Relaxed structures: CoGe

Superlattices of CoGe and CoSi were built with (100) interfaces. Each has n planes of Ge and then n of Si, and n was varied. Each stands free: its atoms and lattice relaxed, so the two kinds of layer share one in-plane lattice. The two pure crystals are given unstrained, in the same structure.

CoGe (C2/m), relaxed in HSE06:
{"group": "C2/m", "cell": {"a": 11.603, "b": 3.661, "c": 4.874, "beta": 98.68}, "sites": [["Co", "2a", 0, 0, 0], ["Co", "2c", 0, 0, 0.5], ["Co", "4i", 0.1948, 0, 0.3249], ["Ge", "4i", 0.0695, 0.5, 0.2787], ["Ge", "4i", 0.1817, 0, 0.815]]}

Co2SiGe (C2/m), 2 + 2 superlattice, relaxed in r2SCAN:
{"group": "C2/m", "cell": {"a": 11.015, "b": 3.743, "c": 4.809, "beta": 101.96}, "sites": [["Co", "2a", 0, 0, 0], ["Co", "2c", 0, 0, 0.5], ["Co", "4i", 0.2089, 0, 0.325], ["Ge", "4i", 0.0745, 0.5, 0.2926], ["Si", "4i", 0.1892, 0, 0.8335]]}

Co2SiGe (C2/m), 2 + 2 superlattice, relaxed in PBEsol:
{"group": "C2/m", "cell": {"a": 10.999, "b": 3.737, "c": 4.795, "beta": 101.57}, "sites": [["Co", "2a", 0, 0, 0], ["Co", "2c", 0, 0, 0.5], ["Co", "4i", 0.2085, 0, 0.3258], ["Ge", "4i", 0.0741, 0.5, 0.291], ["Si", "4i", 0.1879, 0, 0.8313]]}

Co2SiGe (C2/m), 2 + 2 superlattice, relaxed in HSE06:
{"group": "C2/m", "cell": {"a": 10.833, "b": 3.711, "c": 4.86, "beta": 102.63}, "sites": [["Co", "2a", 0, 0, 0], ["Co", "2c", 0, 0, 0.5], ["Co", "4i", 0.2124, 0, 0.3222], ["Ge", "4i", 0.0743, 0.5, 0.2914], ["Si", "4i", 0.1897, 0, 0.8381]]}

Co2SiGe (Pm), 4 + 4 superlattice, relaxed in r2SCAN:
{"group": "Pm", "cell": {"a": 4.845, "b": 3.67, "c": 11.207, "beta": 100.6}, "sites": [["Co", "1a", 0.3229, 0, 0.1942], ["Co", "1a", 0.4714, 0, 0.9843], ["Co", "1a", 0.6729, 0, 0.7843], ["Co", "1a", 0.9771, 0, 0.9939], ["Co", "1b", 0.0206, 0.5, 0.507], ["Co", "1b", 0.3283, 0.5, 0.7086], ["Co", "1b", 0.524, 0.5, 0.5138], ["Co", "1b", 0.6804, 0.5, 0.3129], ["Ge", "1a", 0.8106, 0, 0.1849], ["Ge", "1b", 0.1901, 0.5, 0.3198], ["Ge", "1b", 0.2638, 0.5, 0.0631], ["Ge", "1b", 0.694, 0.5, 0.9183], ["Si", "1a", 0.1566, 0, 0.8051], ["Si", "1a", 0.3041, 0, 0.5771], ["Si", "1a", 0.7382, 0, 0.4435], ["Si", "1b", 0.8448, 0.5, 0.6893]]}

Co2SiGe (Pm), 4 + 4 superlattice, relaxed in PBEsol:
{"group": "Pm", "cell": {"a": 4.831, "b": 3.665, "c": 11.174, "beta": 100.56}, "sites": [["Co", "1a", 0.3251, 0, 0.1959], ["Co", "1a", 0.4754, 0, 0.9858], ["Co", "1a", 0.6721, 0, 0.785], ["Co", "1a", 0.9808, 0, 0.9946], ["Co", "1b", 0.0173, 0.5, 0.5062], ["Co", "1b", 0.328, 0.5, 0.708], ["Co", "1b", 0.5204, 0.5, 0.5124], ["Co", "1b", 0.6785, 0.5, 0.3111], ["Ge", "1a", 0.8118, 0, 0.1841], ["Ge", "1b", 0.1886, 0.5, 0.3201], ["Ge", "1b", 0.2674, 0.5, 0.0644], ["Ge", "1b", 0.6974, 0.5, 0.9188], ["Si", "1a", 0.1592, 0, 0.807], ["Si", "1a", 0.3014, 0, 0.5768], ["Si", "1a", 0.7346, 0, 0.4418], ["Si", "1b", 0.8417, 0.5, 0.6879]]}

Co2SiGe (Pm), 4 + 4 superlattice, relaxed in HSE06:
{"group": "Pm", "cell": {"a": 4.881, "b": 3.624, "c": 11.091, "beta": 100.62}, "sites": [["Co", "1a", 0.3214, 0, 0.1933], ["Co", "1a", 0.4702, 0, 0.9831], ["Co", "1a", 0.6746, 0, 0.7803], ["Co", "1a", 0.9746, 0, 0.9915], ["Co", "1b", 0.0243, 0.5, 0.5086], ["Co", "1b", 0.3258, 0.5, 0.7126], ["Co", "1b", 0.5274, 0.5, 0.5163], ["Co", "1b", 0.6808, 0.5, 0.3138], ["Ge", "1a", 0.8071, 0, 0.1832], ["Ge", "1b", 0.1934, 0.5, 0.3216], ["Ge", "1b", 0.2617, 0.5, 0.0627], ["Ge", "1b", 0.6941, 0.5, 0.9169], ["Si", "1a", 0.1515, 0, 0.806], ["Si", "1a", 0.3034, 0, 0.5784], ["Si", "1a", 0.739, 0, 0.4426], ["Si", "1b", 0.8507, 0.5, 0.6891]]}

CoSi (C2/m), relaxed in r2SCAN:
{"group": "C2/m", "cell": {"a": 10.873, "b": 3.634, "c": 4.764, "beta": 101.62}, "sites": [["Co", "2a", 0, 0, 0], ["Co", "2c", 0, 0, 0.5], ["Co", "4i", 0.2055, 0, 0.3272], ["Si", "4i", 0.0721, 0.5, 0.2909], ["Si", "4i", 0.1895, 0, 0.8323]]}

CoSi (C2/m), relaxed in PBEsol:
{"group": "C2/m", "cell": {"a": 10.877, "b": 3.626, "c": 4.756, "beta": 101.29}, "sites": [["Co", "2a", 0, 0, 0], ["Co", "2c", 0, 0, 0.5], ["Co", "4i", 0.205, 0, 0.3273], ["Si", "4i", 0.0718, 0.5, 0.2897], ["Si", "4i", 0.1881, 0, 0.8303]]}

CoSi (C2/m), relaxed in HSE06:
{"group": "C2/m", "cell": {"a": 10.744, "b": 3.596, "c": 4.792, "beta": 101.81}, "sites": [["Co", "2a", 0, 0, 0], ["Co", "2c", 0, 0, 0.5], ["Co", "4i", 0.2074, 0, 0.3258], ["Si", "4i", 0.0734, 0.5, 0.2901], ["Si", "4i", 0.189, 0, 0.8342]]}
